Computed properties of Pd7Sb (Fm-3m)

This crystal was built from Pt7Sb (Fm-3m) by replacing Pt by Pd.

How was it computed?
r2SCAN: meta-GGA DFT (VASP), gave the structure
PBEsol: plane-wave DFT (VASP), relaxed for itself
PET-OMat-S: machine-learned potential, relaxed for itself

Computing times, on virtual CPUs of a shared Intel Xeon server
Method | k-points | One run
r2SCAN (VASP) | 8×8×8 | 2.9 min on 2 CPUs
PBEsol (VASP) | 8×8×8 | 55 s on 1 CPU
rSCAN (VASP) | 8×8×8 | 5.4 min on 2 CPUs
PET-OMat-S | n/a | under 1 s on 1 CPU
One run is the wall time to compute the 8-atom cell from scratch, at fixed geometry with those k-points, plus any analysis of its bands, orbitals and charges, which differs between methods.

The density of states is a broadened average over interpolated bands, and can be 20% or more from the value at the Fermi level itself.

What does the calculation predict?
Property | r2SCAN | PBEsol | PET-OMat-S
Formation energy (eV/atom) | −0.236 | −0.245 | −0.240
Volume per atom (Å³) | 15.57 | 15.15 | 15.89
Bulk modulus (GPa) | n/a | 193 | 149
Density of states at E_F (states/eV per atom) | 1.15 | 1.19 | n/a
Shear modulus (GPa) | n/a | 44 | 38
Debye temperature from elasticity (K) | n/a | 263 | 245

It has no band gap in r2SCAN, and the states at the Fermi level are mainly Pd d.

What is known of its stability?
At 0 K, PET-OMat-S finds no imaginary vibration in a supercell of 64 atoms.

Where are the atoms?
data_Pd7Sb
_symmetry_space_group_name_H-M 'Fm-3m'
_symmetry_Int_Tables_number 225
_cell_length_a 7.927
_cell_length_b 7.927
_cell_length_c 7.927
_cell_angle_alpha 90
_cell_angle_beta 90
_cell_angle_gamma 90
loop_
_atom_site_label
_atom_site_fract_x
_atom_site_fract_y
_atom_site_fract_z
Sb1 0 0 0
Pd1 0 0 0.5
Pd2 0 0.25 0.25